Relaxed structures: Se

The crystal structure of Se was changed from P3221 to C2/m or Pmc21. The composition was held, and the atoms and the lattice relaxed within each structure's symmetry.

Se (C2/m), unstable to distortion according to a learned potential, relaxed in PBE+D3 (Quantum ESPRESSO):
{"group": "C2/m", "cell": {"a": 6.847, "b": 3.872, "c": 5.104, "beta": 91.35}, "sites": [["Se", "2a", 0, 0, 0], ["Se", "4i", 0.1921, 0.5, 0.6599]]}

Se (Pbam), relaxed in PBE+D3 (Quantum ESPRESSO):
{"group": "Pbam", "cell": {"a": 4.078, "b": 8.092, "c": 2.768}, "sites": [["Se", "4h", 0.1983, 0.8785, 0.5]]}
